Tetragonal LaMoO4 from first principles

The starting structure is a calculated one from the Alexandria database (agm002229227).

We optimised the atoms and lattice with plane-wave r2SCAN in VASP, keeping the symmetry. We then ran the hybrid HSE06 (VASP) on the result. For comparison we relaxed it with PBEsol (Quantum ESPRESSO).

Computing times, on virtual CPUs of a shared Intel Xeon server
Method | k-points | One run
r2SCAN (VASP) | 8×8×8 | not given
r2SCAN (GPAW) | 8×8×8 | 93 min on 8 CPUs
PBEsol (Quantum ESPRESSO) | 8×8×8 | not given
HSE06 (VASP) | 5×5×5 | not given
PBEsol+DMFT (w2dynamics) | 6×6×6 | not given
One run is the wall time to compute the 12-atom cell from scratch, at fixed geometry with those k-points, plus any analysis of its bands, orbitals and charges, which differs between methods. DMFT's k-points and times are for primitive cells, which can have fewer atoms, and one run covers its bands and all the iterations of its loop.

A machine-learned potential finds that this structure, once disturbed, distorts and gains at least 11 meV per atom. Bulk LaMoO4 was computed with parallel spins. At its relaxed geometry under PBEsol, one antiparallel start ends about 15 meV per magnetic atom higher, and no other order was tried. That test may not hold for r2SCAN, which finds much larger moments.

The crystal is tetragonal (I41/a). Its primitive cell in POSCAR format:
LaMoO4
1.0
-2.7056 2.7056 5.8223
2.7056 -2.7056 5.8223
2.7056 2.7056 -5.8223
O Mo La
8 2 2
Direct
0.6744 0.577 0.4078
0.0756 0.673 0.0922
0.327 0.4192 0.4026
0.423 0.8308 0.0974
0.1692 0.2666 0.5922
0.5808 0.9834 0.9078
0.0166 0.9244 0.5974
0.7334 0.3256 0.9026
0.25 0.75 0.5
0.5 0.5 0
0.75 0.25 0.5
0 0 0

Method | Band gap (eV) | Formation energy (eV/atom) | Spin moment per atom (μB) | Volume per atom (Å³)
r2SCAN | 0.47 | −2.930 | 0.17 | 14.21
HSE06 | 1.70 | n/a | 0.17 | n/a
PBEsol | 0.05 | −2.684 | 0.17 | 13.87

In r2SCAN the valence edge is mainly Mo d and O p; the conduction edge is mainly Mo d. Dynamical mean-field theory (PBEsol+DMFT in w2dynamics; U = 3.7 eV and J = 0.53 eV on Mo d; a static U of 8 eV on O p; no 4f states) describes the paramagnet at 600 K. Such results depend on U and J, and some true Mott insulators stay metals. The paramagnet is a bad metal, in which d electrons of Mo scatter too strongly to form quasiparticles, so it has no mass enhancement. It has unscreened d moments of up to 0.8 μB.

At 0 K, the machine-learned potential PET-OMat-S finds it unstable against strain.